Computed properties of Fe2CoPdNi4 (Pmma)

This crystal was built from FePdNi2 (P4/mmm; itself made from Ni3Fe by substitution) by making a 2 + 2 superlattice of Pd and Co (110) planes.

The geometry is from PBEsol (VASP, 450 eV cutoff) under symmetry constraints.

Computing times, on virtual CPUs of a shared AMD EPYC server
Method | k-points | One run
PBEsol (VASP) | 9×6×3 | 4 min on 16 CPUs
One run is the wall time to compute the 16-atom cell from scratch, at fixed geometry with those k-points, plus any analysis of its bands, orbitals and charges, which differs between methods.

The anisotropy is the energy with the spins across an axis, as a mean over such directions, less that with them along it. Here that axis is the orthorhombic axis of 3.56 Å. It is the spin-orbit part alone, with no dipolar or shape energy, for a perfectly ordered crystal at 0 K, from the magnetic force theorem on a finer k-mesh than the one listed (in the first method, 18×13×7). In tests on 17 metals, PBEsol gave the measured sign for 16, but came within a factor of two for only 10. The spins were started parallel, and another order may lie lower.

data_Fe2CoPdNi4
_symmetry_space_group_name_H-M 'Pmma'
_symmetry_Int_Tables_number 51
_cell_length_a 5.015
_cell_length_b 3.564
_cell_length_c 10.024
_cell_angle_alpha 90
_cell_angle_beta 90
_cell_angle_gamma 90
loop_
_atom_site_label
_atom_site_fract_x
_atom_site_fract_y
_atom_site_fract_z
Fe1 0.25 0 0.3829
Fe2 0.75 0 0.1329
Ni1 0 0.5 0.5
Ni2 0 0.5 0
Ni3 0.0062 0.5 0.7429
Co1 0.25 0 0.6236
Pd1 0.25 0 0.1269

Property | PBEsol
Formation energy (eV/atom) | −0.047
Spin moment per atom (μB) | 1.29
Volume per atom (Å³) | 11.20
Magnetocrystalline anisotropy (positive for an easy axis), in meV/atom | 0.013
Magnetocrystalline anisotropy per volume (positive for an easy axis), in MJ/m³ | 0.19

It has no band gap in PBEsol.